NbVMo3 (Cmcm)

The starting structure is a calculated one from the Alexandria database (agm005766129).

Our DFT code relaxed the cell in r2SCAN, with our DFT code's soft PAW datasets, plane waves to 500 eV, Gaussian smearing of 0.1 eV. That geometry also served for the hybrid HSE06 (our DFT code). A copy was also relaxed with PBEsol (our DFT code) and the machine-learned potential PET-MAD-S 1.6.

Computing times, on virtual CPUs of a shared AMD EPYC server
Method | k-points | One run
r2SCAN (our DFT code) | 7×7×7 | 56 s on 1 CPU
r2SCAN (VASP) | 7×7×7 | not given
PBEsol (our DFT code) | 7×7×7 | 52 s on 1 CPU
r2SCAN+rVV10 (our DFT code) | 7×7×7 | 51 s on 1 CPU
HSE06 (our DFT code) | 7×7×7 | 52 s on 8 CPUs
PET-MAD-S 1.6 | n/a | under 1 s on 1 CPU
One run is the wall time to compute the 10-atom cell from scratch, at fixed geometry with those k-points, plus any analysis of its bands, orbitals and charges, which differs between methods.

HSE06 tends to make a metal's bands too wide and its moments too large, so a GGA is often nearer to measurement. The density of states is a broadened average over interpolated bands, and can be 20% or more from the value at the Fermi level itself.

Formation energy (eV/atom): r2SCAN gives −0.106, PBEsol gives −0.104, PET-MAD-S 1.6 gives −0.080
Volume per atom (Å³): r2SCAN gives 15.51, PBEsol gives 15.19, PET-MAD-S 1.6 gives 15.65
Bulk modulus (GPa): PBEsol gives 244, PET-MAD-S 1.6 gives 167
Density of states at E_F (states/eV per atom): r2SCAN gives 0.53, HSE06 gives 0.46, PBEsol gives 0.55
Highest phonon at Γ (cm⁻¹): PBEsol gives 302, PET-MAD-S 1.6 gives 263

It has no band gap in r2SCAN. It has none in HSE06 either.

At 0 K, PBEsol finds no imaginary vibration at the zone centre.

data_NbVMo3
_symmetry_space_group_name_H-M 'Cmcm'
_symmetry_Int_Tables_number 63
_cell_length_a 4.441
_cell_length_b 15.722
_cell_length_c 4.442
_cell_angle_alpha 90
_cell_angle_beta 90
_cell_angle_gamma 90
loop_
_atom_site_label
_atom_site_fract_x
_atom_site_fract_y
_atom_site_fract_z
V1 0 0.2494 0.75
Nb1 0 0.0527 0.75
Mo1 0 0.5534 0.25
Mo2 0 0.3462 0.25
Mo3 0 0.1528 0.25